Computed properties of ZrTi2NbSi8 (Amm2)

This crystal was modelled from HfTi2NbSi8 (Amm2; itself made from TiSi2 by substitution) by replacing Hf by Zr.

PBEsol: plane-wave DFT (Quantum ESPRESSO), gave the structure
PET-OMAD-S: machine-learned potential, relaxed for itself

Computing times, on virtual CPUs of a shared server
Method | k-points | One run
PBEsol (Quantum ESPRESSO) | 9×9×4 | 3.9 min on 8 CPUs
r2SCAN (VASP) | 9×9×4 | not given
PET-OMAD-S | n/a | under 1 s on 1 CPU
One run is the wall time to compute the 12-atom cell from scratch, at fixed geometry with those k-points, plus any analysis of its bands, orbitals and charges, which differs between methods.

The density of states is a broadened average over interpolated bands, and can be 20% or more from the value at the Fermi level itself.

The crystal is orthorhombic (Amm2). Its primitive cell in extended XYZ format, in Å:
12
Lattice="0 -3.5554 0 0 1.7777 6.8932 -7.1824 0 0" pbc="T T T"
Si -3.591 -1.778 0.947
Si -1.848 0 6.185
Si -3.591 0 3.383
Si -1.805 -1.778 3.38
Si 0 -1.778 0.859
Si -5.335 0 6.185
Si 0 0 3.352
Si -5.377 -1.778 3.38
Ti -1.808 0 1.416
Ti -5.374 0 1.416
Nb -3.591 -1.778 5.398
Zr 0 -1.778 5.458

Property | Method and value
Formation energy (eV/atom) | PBEsol gives −0.647, PET-OMAD-S gives −0.657
Volume per atom (Å³) | PBEsol gives 14.67, PET-OMAD-S gives 14.66
Bulk modulus (GPa) | PET-OMAD-S gives 137
Density of states within 0.4 eV of E_F (states/eV per atom) | PBEsol gives 0.34

It has no band gap in PBEsol.

At 0 K, PET-OMAD-S finds no imaginary vibration in a supercell of 24 atoms.